Ta8NiSi3 (P422)

Ta8NiSi3 was built from Ta2Si (I4/mcm) by replacing 25% of the Si by Co in an ordered pattern, then replacing Co by Ni.

How was it computed?
The DFT code relaxed the cell in r2SCAN, with the DFT code's soft PAW datasets, plane waves to 500 eV, Gaussian smearing of 0.1 eV. A copy was also relaxed with the hybrid HSE06, PBEsol and the machine-learned potential MACE-MPA-0.

Computing times, on virtual CPUs of a shared AMD EPYC server
Method | k-points | One run
r2SCAN | 6×5×5 | 69 s on 1 CPU
PBEsol | 6×5×5 | 42 s on 1 CPU
r2SCAN (second run) | 6×5×5 | 49 s on 1 CPU
HSE06 | 6×5×5 | 72 s on 6 CPUs
MACE-MPA-0 | n/a | under 1 s on 1 CPU
PBEsol+DMFT (w2dynamics) | 8×6×6 | not given
One run is the wall time to compute the 12-atom cell from scratch, at fixed geometry with those k-points, plus any analysis of its bands, orbitals and charges, which differs between methods. DMFT's k-points and times are for primitive cells, which can have fewer atoms, and one run covers its bands and all the iterations of its loop.

The properties listed below are for a state with no moment on Ni. HSE06 tends to make a metal's bands too wide and its moments too large, so a GGA is often nearer to measurement. The density of states is a broadened average over interpolated bands, and can be 20% or more from the value at the Fermi level itself.

Where are the atoms?
Tetragonal, P422 (No. 89), with a = 6.186 Å, c = 4.983 Å
Ni 1a (0, 0, 0)
Si 1d (1/2, 1/2, 1/2), 1b (0, 0, 1/2), 1c (1/2, 1/2, 0)
Ta 8p (0.158, 0.337, 0.247)

What is known of its stability?
At 0 K, r2SCAN finds no imaginary vibration at the zone centre.

What does the calculation predict?
Formation energy (eV/atom): r2SCAN gives −0.555, HSE06 gives −0.600, PBEsol gives −0.550, MACE-MPA-0 gives −0.503
Volume per atom (Å³): r2SCAN gives 15.89, HSE06 gives 15.88, PBEsol gives 15.68, MACE-MPA-0 gives 16.04
Bulk modulus (GPa): HSE06 gives 233, PBEsol gives 229, MACE-MPA-0 gives 237
Density of states within 0.4 eV of E_F (states/eV per atom): r2SCAN gives 0.60, HSE06 gives 0.49, PBEsol gives 0.64
Shear modulus (GPa): HSE06 gives 142, PBEsol gives 132, MACE-MPA-0 gives 100
Debye temperature from elasticity (K): HSE06 gives 420, PBEsol gives 406, MACE-MPA-0 gives 356
Highest phonon at Γ (cm⁻¹): r2SCAN gives 447, HSE06 gives 450, PBEsol gives 450, MACE-MPA-0 gives 383

It has no band gap in r2SCAN, and the states at the Fermi level are mainly Ta d. It has none in HSE06 either. Dynamical mean-field theory (PBEsol+DMFT in w2dynamics; U = 8.5 eV and J = 0.93 eV on Ni d) describes the paramagnet at 600 K. Such results depend on U and J. The paramagnet is a Fermi liquid. It has a mass enhancement of 1.0 and no large unscreened d moment.